Relaxed structures: LiTaO3

Biaxial strain was applied to LiTaO3 in the (0001) plane. Positive strain is tensile. The atoms and the rest of the lattice relaxed, so that the only stress is the imposed one.

LiTaO3 (R3c), -1% biaxial strain in the (0001) plane, relaxed in PBE (VASP):
{"group": "R3c", "cell": {"a": 5.141, "c": 14.012}, "sites": [["Li", "6a", 0, 0, 0.2172], ["O", "18b", 0.0101, 0.379, 0.2646], ["Ta", "6a", 0, 0, 0.0008]]}

LiTaO3 (R3c), -0.5% biaxial strain in the (0001) plane, relaxed in PBE (VASP):
{"group": "R3c", "cell": {"a": 5.167, "c": 13.968}, "sites": [["Li", "6a", 0, 0, 0.2178], ["O", "18b", 0.0097, 0.3806, 0.2644], ["Ta", "6a", 0, 0, 0.0007]]}

LiTaO3 (R3c), +0.5% biaxial strain in the (0001) plane, relaxed in PBE (VASP):
{"group": "R3c", "cell": {"a": 5.219, "c": 13.885}, "sites": [["Li", "6a", 0, 0, 0.2188], ["O", "18b", 0.0091, 0.3842, 0.2641], ["Ta", "6a", 0, 0, 0.0005]]}

LiTaO3 (R3c), +1% biaxial strain in the (0001) plane, relaxed in PBE (VASP):
{"group": "R3c", "cell": {"a": 5.245, "c": 13.846}, "sites": [["Li", "6a", 0, 0, 0.2808], ["O", "18b", 0.0528, 0.3422, 0.0693], ["Ta", "6a", 0, 0, 0.4996]]}

LiTaO3 (R3c), +1% biaxial strain in the (0001) plane, other dimensions held, relaxed in PBE (VASP):
{"group": "R3c", "cell": {"a": 5.245, "c": 13.927}, "sites": [["Li", "6a", 0, 0, 0.2813], ["O", "18b", 0.0536, 0.342, 0.0691], ["Ta", "6a", 0, 0, 0.4996]]}
